Relaxed structures: Be3Zn3S4Se2

A uniaxial stress strained Be3Zn3S4Se2 along [001]. Positive strain is tensile. Indices refer to the conventional cell of the ordered crystal (Cm). The atoms and the rest of the lattice relaxed, so that the only stress is the imposed one.

Be3Zn3S4Se2 (Cm), -0.5% uniaxial strain along [001], relaxed in PBE (VASP):
{"group": "Cm", "cell": {"a": 6.444, "b": 11.189, "c": 6.421, "beta": 109.2}, "sites": [["Be", "2a", 0.3419, 0.5, 0.4922], ["Be", "4b", 0.3246, 0.1595, 0.4916], ["S", "2a", 0.2008, 0, 0.6042], ["S", "2a", 0.2155, 0.5, 0.1478], ["S", "4b", 0.2164, 0.1645, 0.1476], ["Se", "4b", 0.2018, 0.3328, 0.6065], ["Zn", "2a", 0.3329, 0, 0.9953], ["Zn", "4b", 0.3366, 0.3328, 0.0095]]}

Be3Zn3S4Se2 (Cm), +0.5% uniaxial strain along [001], relaxed in PBE (VASP):
{"group": "Cm", "cell": {"a": 6.451, "b": 11.151, "c": 6.485, "beta": 109.66}, "sites": [["Be", "2a", 0.1578, 0, 0.5084], ["Be", "4b", 0.1751, 0.3405, 0.5089], ["S", "2a", 0.2847, 0, 0.8516], ["S", "2a", 0.2983, 0.5, 0.3953], ["S", "4b", 0.2837, 0.3355, 0.8517], ["Se", "4b", 0.2972, 0.1672, 0.3929], ["Zn", "2a", 0.1682, 0.5, 0.0053], ["Zn", "4b", 0.1645, 0.1672, 0.9912]]}

Be3Zn3S4Se2 (Cm), +1% uniaxial strain along [001], relaxed in PBE (VASP):
{"group": "Cm", "cell": {"a": 6.454, "b": 11.133, "c": 6.518, "beta": 109.89}, "sites": [["Be", "2a", 0.1577, 0, 0.5086], ["Be", "4b", 0.175, 0.3405, 0.5091], ["S", "2a", 0.2848, 0, 0.8513], ["S", "2a", 0.2979, 0.5, 0.3951], ["S", "4b", 0.2838, 0.3355, 0.8514], ["Se", "4b", 0.2967, 0.1671, 0.3926], ["Zn", "2a", 0.1688, 0.5, 0.0055], ["Zn", "4b", 0.165, 0.1671, 0.9916]]}

Be3Zn3S4Se2 (Cm), +1% uniaxial strain along [001], other dimensions held, relaxed in PBE (VASP):
{"group": "Cm", "cell": {"a": 6.455, "b": 11.17, "c": 6.518, "beta": 109.61}, "sites": [["Be", "2a", 0.1579, 0, 0.5087], ["Be", "4b", 0.1752, 0.3405, 0.5092], ["S", "2a", 0.2846, 0, 0.8514], ["S", "2a", 0.2981, 0.5, 0.3951], ["S", "4b", 0.2836, 0.3355, 0.8515], ["Se", "4b", 0.297, 0.1671, 0.3926], ["Zn", "2a", 0.1684, 0.5, 0.0053], ["Zn", "4b", 0.1647, 0.1671, 0.9915]]}
